Relaxed structures: Co3Ag3In2Bi2

In Co3Ag3In2Bi2, every Ag atom was replaced by Cu or Pd. Each began in the structure of Co3Ag3In2Bi2, and the atoms and the lattice relaxed within its symmetry.

Co3Pd3In2Bi2 (Pmm2), held on the lattice of Co3Ag3In2Bi2, spin-polarized, relaxed in PBEsol:
{"group": "Pmm2", "cell": {"a": 4.429, "b": 5.317, "c": 8.077}, "sites": [["Bi", "1b", 0, 0.5, 0.3505], ["Bi", "1d", 0.5, 0.5, 0.8072], ["Co", "1d", 0.5, 0.5, 0.4988], ["Co", "2g", 0, 0.2283, 0.6629], ["In", "1a", 0, 0, 0.9864], ["In", "1c", 0.5, 0, 0.5075], ["Pd", "1b", 0, 0.5, 0.0016], ["Pd", "2h", 0.5, 0.2482, 0.1778]]}
